Relaxed structures: LaCo2Ga2B

In LaCo2Ga2B, every Ga atom was replaced by Al, In or Sn. Each began in the structure of LaCo2Ga2B, and the atoms and the lattice relaxed within its symmetry.

LaCo2Al2B (P4/mmm), spin-polarized, relaxed in PBEsol:
{"group": "P4/mmm", "cell": {"a": 3.951, "c": 5.703}, "sites": [["Al", "2h", 0.5, 0.5, 0.2542], ["B", "1b", 0, 0, 0.5], ["Co", "2e", 0, 0.5, 0.5], ["La", "1a", 0, 0, 0]]}

LaCo2Al2B (P4/mmm), spin-polarized, relaxed in HSE06:
{"group": "P4/mmm", "cell": {"a": 4.013, "c": 5.674}, "sites": [["Al", "2h", 0.5, 0.5, 0.2604], ["B", "1b", 0, 0, 0.5], ["Co", "2e", 0, 0.5, 0.5], ["La", "1a", 0, 0, 0]]}

LaCo2In2B (P4/mmm), spin-polarized, relaxed in PBEsol:
{"group": "P4/mmm", "cell": {"a": 4.083, "c": 6.056}, "sites": [["B", "1b", 0, 0, 0.5], ["Co", "2e", 0, 0.5, 0.5], ["In", "2h", 0.5, 0.5, 0.2419], ["La", "1a", 0, 0, 0]]}

LaCo2In2B (P4/mmm), spin-polarized, relaxed in HSE06 (doubtful):
{"group": "P4/mmm", "cell": {"a": 4.184, "c": 6.099}, "sites": [["B", "1b", 0, 0, 0.5], ["Co", "2e", 0, 0.5, 0.5], ["In", "2h", 0.5, 0.5, 0.2355], ["La", "1a", 0, 0, 0]]}

LaCo2Sn2B (P4/mmm), spin-polarized, unstable to distortion according to a learned potential, relaxed in PBEsol (doubtful: it relaxed to a cell whose proportions differ from the given one's by over 8%):
{"group": "P4/mmm", "cell": {"a": 4.108, "c": 5.985}, "sites": [["B", "1b", 0, 0, 0.5], ["Co", "2e", 0, 0.5, 0.5], ["La", "1a", 0, 0, 0], ["Sn", "2h", 0.5, 0.5, 0.2414]]}

LaCo2Sn2B (P4/mmm), spin-polarized, unstable to distortion according to a learned potential, relaxed in HSE06:
{"group": "P4/mmm", "cell": {"a": 4.106, "c": 6.316}, "sites": [["B", "1b", 0, 0, 0.5], ["Co", "2e", 0, 0.5, 0.5], ["La", "1a", 0, 0, 0], ["Sn", "2h", 0.5, 0.5, 0.2496]]}

LaCo2Sn2B (P4/mmm), held on the lattice of LaCo2Ga2B, spin-polarized, relaxed in r2SCAN:
{"group": "P4/mmm", "cell": {"a": 4.008, "c": 5.649}, "sites": [["B", "1b", 0, 0, 0.5], ["Co", "2e", 0, 0.5, 0.5], ["La", "1a", 0, 0, 0], ["Sn", "2h", 0.5, 0.5, 0.2375]]}

LaCo2Sn2B (P4/mmm), held on the lattice of LaCo2Ga2B, spin-polarized, relaxed in PBEsol:
{"group": "P4/mmm", "cell": {"a": 3.963, "c": 5.61}, "sites": [["B", "1b", 0, 0, 0.5], ["Co", "2e", 0, 0.5, 0.5], ["La", "1a", 0, 0, 0], ["Sn", "2h", 0.5, 0.5, 0.2369]]}

LaCo2Sn2B (P4/mmm), held on the lattice of LaCo2Ga2B, spin-polarized, relaxed in HSE06:
{"group": "P4/mmm", "cell": {"a": 4.043, "c": 5.613}, "sites": [["B", "1b", 0, 0, 0.5], ["Co", "2e", 0, 0.5, 0.5], ["La", "1a", 0, 0, 0], ["Sn", "2h", 0.5, 0.5, 0.239]]}
